Trigonal TaSnPtS6 from first principles

TaSnPtS6 was derived from TaSnPtSe6 (P312; itself made from SnSe2 by substitution) by replacing Se by S.

We optimised the atoms and lattice with plane-wave r2SCAN+rVV10 in VASP, keeping the symmetry. We then ran the hybrid HSE06 (VASP) on the result.

Computing times, on virtual CPUs of a shared Intel Xeon server
Method | k-points | One run
r2SCAN+rVV10 (VASP) | 5×5×5 | 4.9 min on 1 CPU
MS-PBEl (VASP) | 5×5×5 | 2.9 min on 1 CPU
revTPSS (VASP) | 5×5×5 | 3.3 min on 1 CPU
HSE06 (VASP) | 6×6×6 | 13 min on 16 CPUs
One run is the wall time to compute the 9-atom cell from scratch, at fixed geometry with those k-points, plus any analysis of its bands, orbitals and charges, which differs between methods. HSE06 (VASP) takes its exact exchange from every second k-point along each axis.

A machine-learned potential finds that this structure, once disturbed, distorts and gains at least 6 meV per atom. The formation energy's elemental references include the S8 molecule. HSE06 tends to make a metal's bands too wide and its moments too large, so a GGA is often nearer to measurement. The density of states is a broadened average over interpolated bands, and can be 20% or more from the value at the Fermi level itself.

The crystal is trigonal (P312). Its primitive cell in extended XYZ format, in Å:
9
Lattice="-3.1251 -5.4128 0 6.2501 0 0 0 0 5.7856" pbc="T T T"
S 1.15 -1.705 4.416
S 2.051 -0.144 1.369
S 4.199 -0.144 4.416
S 2.224 -3.564 1.369
S 4.026 -3.564 4.416
S 5.1 -1.705 1.369
Sn 0 -3.609 0
Ta 0 0 0
Pt 3.125 -1.804 0

Formation energy (eV/atom): r2SCAN+rVV10 gives −0.689
Volume per atom (Å³): r2SCAN+rVV10 gives 21.75
Density of states at E_F (states/eV per atom): r2SCAN+rVV10 gives 0.42, HSE06 gives 0.26

It has no band gap in r2SCAN+rVV10, and the states at the Fermi level are mainly Ta d and S p. It has none in HSE06 either.